Crystal record: CaPd2Au4 (I4/mmm)

This crystal was built from SrPd2Au4 (I4/mmm) by replacing Sr by Ca.

r2SCAN: meta-GGA DFT (our DFT code), gave the structure
PBEsol: plane-wave DFT (our DFT code), relaxed for itself

Computing times, on virtual CPUs of a shared AMD EPYC server
Method | k-points | One run
r2SCAN (our DFT code) | 9×9×9 | 72 s on 1 CPU
PBEsol (our DFT code) | 9×9×9 | 36 s on 1 CPU
r2SCAN-L (VASP) | 9×9×9 | not given
r2SCAN+SOC (our DFT code) | 9×9×9 | 2.6 min on 6 CPUs
HSE06 (our DFT code) | 7×7×7 | 51 s on 8 CPUs
HSE12 (our DFT code) | 7×7×7 | 48 s on 8 CPUs
One run is the wall time to compute the 7-atom cell from scratch, at fixed geometry with those k-points, plus any analysis of its bands, orbitals and charges, which differs between methods.

The resistivity is only the part that phonons cause in a perfect, ordered crystal, by the Boltzmann equation with harmonic phonons and no thermal expansion. In tests, half of 74 compounds measured 1.1 to 2 times r2SCAN's value, or 1.2 to 2.1 times PBEsol's, in part from their defects. A quarter measured more, carbides often several times as much, and a few about a third less than was computed. Spin-orbit coupling is left out, and can matter with Au: in tests with Ta, W, Re, Ir and Pt, leaving it out put the resistivity 4 to 36% low. The mean over directions is the inverse of the mean conductivity, and is near a polycrystal's value.

The crystal is tetragonal, I4/mmm (No. 139), with a = 6.933 Å, c = 5.396 Å. Its sites are Ca 2a (0, 0, 0); Pd 4d (0, 1/2, 1/4); Au 8h (0.299, 0.299, 0).

Property | Method and value
Formation energy (eV/atom) | r2SCAN gives −0.460, PBEsol gives −0.411
Volume per atom (Å³) | r2SCAN gives 18.53, PBEsol gives 18.01
Resistivity from phonons at 300 K (mean over directions), in μΩ cm | r2SCAN gives 12.1, PBEsol gives 10.4
Bulk modulus (GPa) | PBEsol gives 136

It has no band gap in r2SCAN. It has none in HSE06 or HSE12 either.

At 0 K, r2SCAN finds no imaginary vibration in a supercell of 56 atoms.